Relaxed structures: LaAuCu4

In LaAuCu4, one Au atom in 4 was replaced by Ag, Cd or Pt. All runs used one cell of 24 atoms, in which the atoms and the lattice relaxed.

LaAuCu4 (F-43m), relaxed in r2SCAN:
{"group": "F-43m", "cell": {"a": 7.238}, "sites": [["Au", "4d", 0.25, 0.25, 0.75], ["Cu", "16e", 0.123, 0.123, 0.377], ["La", "4a", 0, 0, 0]]}

LaAuCu4 (F-43m), relaxed in HSE06:
{"group": "F-43m", "cell": {"a": 7.302}, "sites": [["Au", "4d", 0.25, 0.25, 0.75], ["Cu", "16e", 0.123, 0.123, 0.377], ["La", "4a", 0, 0, 0]]}

Ag substituting for Au in LaAuCu4 (F-43m), 1 in 4, relaxed in r2SCAN:
{"group": "P-43m", "cell": {"a": 7.242}, "sites": [["Ag", "1b", 0.5, 0.5, 0.5], ["Au", "3d", 0, 0, 0.5], ["Cu", "4e", 0.1272, 0.1272, 0.1272], ["Cu", "12i", 0.128, 0.3735, 0.3735], ["La", "4e", 0.2487, 0.2487, 0.7513]]}

Ag substituting for Au in LaAuCu4 (F-43m), 1 in 4, relaxed in PBEsol:
{"group": "P-43m", "cell": {"a": 7.176}, "sites": [["Ag", "1b", 0.5, 0.5, 0.5], ["Au", "3d", 0, 0, 0.5], ["Cu", "4e", 0.1269, 0.1269, 0.1269], ["Cu", "12i", 0.1274, 0.3736, 0.3736], ["La", "4e", 0.249, 0.249, 0.751]]}

Ag substituting for Au in LaAuCu4 (F-43m), 1 in 4, relaxed in HSE06:
{"group": "P-43m", "cell": {"a": 7.311}, "sites": [["Ag", "1b", 0.5, 0.5, 0.5], ["Au", "3d", 0, 0, 0.5], ["Cu", "4e", 0.1272, 0.1272, 0.1272], ["Cu", "12i", 0.1274, 0.3731, 0.3731], ["La", "4e", 0.2485, 0.2485, 0.7515]]}

Cd substituting for Au in LaAuCu4 (F-43m), 1 in 4, relaxed in r2SCAN:
{"group": "P-43m", "cell": {"a": 7.263}, "sites": [["Au", "3d", 0, 0, 0.5], ["Cd", "1b", 0.5, 0.5, 0.5], ["Cu", "4e", 0.1274, 0.1274, 0.1274], ["Cu", "12i", 0.1283, 0.3736, 0.3736], ["La", "4e", 0.2462, 0.2462, 0.7538]]}

Cd substituting for Au in LaAuCu4 (F-43m), 1 in 4, relaxed in PBEsol:
{"group": "P-43m", "cell": {"a": 7.196}, "sites": [["Au", "3d", 0, 0, 0.5], ["Cd", "1b", 0.5, 0.5, 0.5], ["Cu", "4e", 0.127, 0.127, 0.127], ["Cu", "12i", 0.1275, 0.3736, 0.3736], ["La", "4e", 0.2465, 0.2465, 0.7535]]}

Cd substituting for Au in LaAuCu4 (F-43m), 1 in 4, relaxed in HSE06:
{"group": "P-43m", "cell": {"a": 7.333}, "sites": [["Au", "3d", 0, 0, 0.5], ["Cd", "1b", 0.5, 0.5, 0.5], ["Cu", "4e", 0.1272, 0.1272, 0.1272], ["Cu", "12i", 0.1282, 0.3734, 0.3734], ["La", "4e", 0.2459, 0.2459, 0.7541]]}

Pt substituting for Au in LaAuCu4 (F-43m), 1 in 4, relaxed in r2SCAN:
{"group": "P-43m", "cell": {"a": 7.219}, "sites": [["Au", "3d", 0, 0, 0.5], ["Cu", "4e", 0.1271, 0.1271, 0.1271], ["Cu", "12i", 0.1281, 0.3737, 0.3737], ["La", "4e", 0.2523, 0.2523, 0.7477], ["Pt", "1b", 0.5, 0.5, 0.5]]}

Pt substituting for Au in LaAuCu4 (F-43m), 1 in 4, relaxed in PBEsol:
{"group": "P-43m", "cell": {"a": 7.154}, "sites": [["Au", "3d", 0, 0, 0.5], ["Cu", "4e", 0.1269, 0.1269, 0.1269], ["Cu", "12i", 0.1277, 0.3738, 0.3738], ["La", "4e", 0.2523, 0.2523, 0.7477], ["Pt", "1b", 0.5, 0.5, 0.5]]}

Pt substituting for Au in LaAuCu4 (F-43m), 1 in 4, relaxed in HSE06:
{"group": "P-43m", "cell": {"a": 7.28}, "sites": [["Au", "3d", 0, 0, 0.5], ["Cu", "4e", 0.127, 0.127, 0.127], ["Cu", "12i", 0.128, 0.3737, 0.3737], ["La", "4e", 0.2526, 0.2526, 0.7474], ["Pt", "1b", 0.5, 0.5, 0.5]]}
